CuNbWO6 (R3)

CuNbWO6 was modelled from LiNbWO6 (R3) by replacing Li by Cu.

We optimised the atoms and lattice with plane-wave PBE in Quantum ESPRESSO, keeping the symmetry. We then ran mBJ (VASP) on the result. For comparison we relaxed it with the machine-learned potential SevenNet-0.

Computing times, on virtual CPUs of a shared server
Method | k-points | One run
PBE (Quantum ESPRESSO) | 6×6×6 | 3 min on 4 CPUs
mBJ (VASP) | 6×6×6 | not given
SevenNet-0 | n/a | under 1 s on 1 CPU
One run is the wall time to compute the 9-atom cell from scratch, at fixed geometry with those k-points, plus any analysis of its bands, orbitals and charges, which differs between methods.

Spin-orbit coupling is left out of the properties listed below, though the crystal holds W.

The crystal is trigonal (R3). Its primitive cell in POSCAR format:
CuNbWO6
1.0
2.6236 1.5148 4.6376
-2.6236 1.5148 4.6376
0 -3.0295 4.6376
Cu O Nb W
1 6 1 1
Direct
0.2374 0.2374 0.2374
0.7517 0.1568 0.3227
0.1568 0.3227 0.7517
0.3227 0.7517 0.1568
0.8671 0.6337 0.2391
0.6337 0.2391 0.8671
0.2391 0.8671 0.6337
0.4799 0.4799 0.4799
0.9846 0.9846 0.9846

Nb has 6 O at 1.88 to 2.17 Å; Cu has 3 O at 2.02 Å; W has 6 O at 1.88 to 2.01 Å.

Band gap (eV): PBE gives 0.71, mBJ gives 0.49
Formation energy (eV/atom): PBE gives −1.975
Volume per atom (Å³): PBE gives 12.29, SevenNet-0 gives 12.37

In PBE the gap is nearly direct; the valence edge is mainly Cu d; the conduction edge is mainly W d and Nb d.

At 0 K, SevenNet-0 finds it unstable against strain.